Computed properties of CaMgAgAuZn (C2221)

This crystal was built from CaMgAu2Zn (I-4m2) by replacing 50% of the Au by Ag in an ordered pattern.

Method
Structure relaxed by r2SCAN in a DFT program. Relaxed separately: the hybrid HSE06, PBEsol and r2SCAN+D3(BJ)-ATM+SOC.

Computing times, on virtual CPUs of a shared AMD EPYC server
Method | k-points | One run
r2SCAN | 5×6×6 | 2 min on 1 CPU
PBEsol | 5×6×6 | 83 s on 1 CPU
r2SCAN+D3(BJ)-ATM+SOC | 5×6×6 | 2.8 min on 2 CPUs
HSE06 | 5×6×6 | 1.8 min on 8 CPUs
One run is the wall time to compute the 10-atom cell from scratch, at fixed geometry with those k-points, plus any analysis of its bands, orbitals and charges, which differs between methods.

HSE06 tends to make a metal's bands too wide and its moments too large, so a GGA is often nearer to measurement. The density of states is a broadened average over interpolated bands, and can be 20% or more from the value at the Fermi level itself.

Properties
Formation energy (eV/atom): r2SCAN gives −0.408, HSE06 gives −0.377, PBEsol gives −0.386, r2SCAN+D3(BJ)-ATM+SOC gives −0.409
Volume per atom (Å³): r2SCAN gives 21.15, HSE06 gives 21.79, PBEsol gives 20.69, r2SCAN+D3(BJ)-ATM+SOC gives 20.71
Density of states within 0.4 eV of E_F (states/eV per atom): r2SCAN gives 0.43, HSE06 gives 0.39, PBEsol gives 0.45, r2SCAN+D3(BJ)-ATM+SOC gives 0.42

It has no band gap in r2SCAN. It has none in HSE06 either.

Stability
At 0 K, r2SCAN finds no imaginary vibration at the zone centre.

Structure
The crystal is orthorhombic (C2221). Its primitive cell in fractional coordinates:
a, b, c = 5.823, 5.845, 6.866 Å; α, β, γ = 64.81°, 90°, 90°
Mg 0.75 0.4971 0.5
Mg 0.25 0.0029 0.5
Ca 0 0.9994 0.0013
Ca 0.5 0.5006 0.9987
Zn 0.75 0.9989 0.5
Zn 0.25 0.5011 0.5
Ag 0 0.6093 0.7815
Ag 0.5 0.8907 0.2185
Au 0.5 0.1107 0.7785
Au 0 0.3893 0.2215